Relaxed structures: NbSn2S6

In NbSn2S6 at 3 GPa, every Sn atom was replaced by Ti, Zr or W. Each began in the structure of NbSn2S6, and the atoms and the lattice relaxed at 3 GPa within its symmetry.

NbSn2S6 (P-3m1), at 3 GPa, relaxed in r2SCAN+rVV10 (VASP):
{"group": "P-3m1", "cell": {"a": 3.536, "c": 16.892}, "sites": [["Nb", "1b", 0, 0, 0.5], ["S", "2d", "1/3", "2/3", 0.2586], ["S", "2d", "1/3", "2/3", 0.5855], ["S", "2d", "1/3", "2/3", 0.9186], ["Sn", "2c", 0, 0, 0.17]]}

NbTi2S6 (P-3m1), at 3 GPa, relaxed in r2SCAN+rVV10 (VASP):
{"group": "P-3m1", "cell": {"a": 3.361, "c": 16.663}, "sites": [["Nb", "1b", 0, 0, 0.5], ["S", "2d", "1/3", "2/3", 0.2501], ["S", "2d", "1/3", "2/3", 0.5913], ["S", "2d", "1/3", "2/3", 0.9199], ["Ti", "2c", 0, 0, 0.1649]]}

NbTi2S6 (P-3m1), at 3 GPa, relaxed in rev-vdW-DF2 (VASP):
{"group": "P-3m1", "cell": {"a": 3.331, "c": 16.537}, "sites": [["Nb", "1b", 0, 0, 0.5], ["S", "2d", "1/3", "2/3", 0.252], ["S", "2d", "1/3", "2/3", 0.5936], ["S", "2d", "1/3", "2/3", 0.922], ["Ti", "2c", 0, 0, 0.1648]]}

NbZr2S6 (P-3m1), at 3 GPa, relaxed in r2SCAN+rVV10 (VASP):
{"group": "P-3m1", "cell": {"a": 3.535, "c": 16.852}, "sites": [["Nb", "1b", 0, 0, 0.5], ["S", "2d", "1/3", "2/3", 0.2571], ["S", "2d", "1/3", "2/3", 0.5857], ["S", "2d", "1/3", "2/3", 0.9204], ["Zr", "2c", 0, 0, 0.1683]]}

NbZr2S6 (P-3m1), at 3 GPa, relaxed in rev-vdW-DF2 (VASP):
{"group": "P-3m1", "cell": {"a": 3.508, "c": 16.753}, "sites": [["Nb", "1b", 0, 0, 0.5], ["S", "2d", "1/3", "2/3", 0.259], ["S", "2d", "1/3", "2/3", 0.5876], ["S", "2d", "1/3", "2/3", 0.9222], ["Zr", "2c", 0, 0, 0.1683]]}

NbW2S6 (P-3m1), at 3 GPa, relaxed in r2SCAN+rVV10 (VASP):
{"group": "P-3m1", "cell": {"a": 3.253, "c": 17.17}, "sites": [["Nb", "1b", 0, 0, 0.5], ["S", "2d", "1/3", "2/3", 0.2547], ["S", "2d", "1/3", "2/3", 0.5915], ["S", "2d", "1/3", "2/3", 0.9223], ["W", "2c", 0, 0, 0.1662]]}

NbW2S6 (P-3m1), at 3 GPa, relaxed in rev-vdW-DF2 (VASP):
{"group": "P-3m1", "cell": {"a": 3.229, "c": 17.139}, "sites": [["Nb", "1b", 0, 0, 0.5], ["S", "2d", "1/3", "2/3", 0.2576], ["S", "2d", "1/3", "2/3", 0.5931], ["S", "2d", "1/3", "2/3", 0.9235], ["W", "2c", 0, 0, 0.167]]}
